Relaxed structures: UPdSb2

Biaxial strain was applied to UPdSb2 in the (001) plane. Positive strain is tensile. Indices refer to the conventional cell of the ordered crystal (P4/nmm). The atoms and the rest of the lattice relaxed, so that the only stress is the imposed one.

UPdSb2 (P4/nmm), +1% biaxial strain in the (001) plane, spin-polarized, relaxed in PBEsol:
{"group": "P4/nmm", "origin": 2, "cell": {"a": 4.347, "c": 9.334}, "sites": [["Pd", "2b", 0.25, 0.75, 0.5], ["Sb", "2a", 0.25, 0.75, 0], ["Sb", "2c", 0.25, 0.25, 0.3196], ["U", "2c", 0.25, 0.25, 0.7444]]}

UPdSb2 (P4/nmm), +2% biaxial strain in the (001) plane, spin-polarized, relaxed in PBEsol:
{"group": "P4/nmm", "origin": 2, "cell": {"a": 4.39, "c": 9.235}, "sites": [["Pd", "2b", 0.25, 0.75, 0.5], ["Sb", "2a", 0.25, 0.75, 0], ["Sb", "2c", 0.25, 0.25, 0.3199], ["U", "2c", 0.25, 0.25, 0.7423]]}

UPdSb2 (P4/nmm), +3% biaxial strain in the (001) plane, spin-polarized, relaxed in PBEsol:
{"group": "P4/nmm", "origin": 2, "cell": {"a": 4.433, "c": 9.14}, "sites": [["Pd", "2b", 0.25, 0.75, 0.5], ["Sb", "2a", 0.25, 0.75, 0], ["Sb", "2c", 0.25, 0.25, 0.3204], ["U", "2c", 0.25, 0.25, 0.7403]]}

UPdSb2 (P4/nmm), +3% biaxial strain in the (001) plane, other dimensions held, spin-polarized, relaxed in PBEsol:
{"group": "P4/nmm", "origin": 2, "cell": {"a": 4.433, "c": 9.434}, "sites": [["Pd", "2b", 0.25, 0.75, 0.5], ["Sb", "2a", 0.25, 0.75, 0], ["Sb", "2c", 0.25, 0.25, 0.3243], ["U", "2c", 0.25, 0.25, 0.742]]}
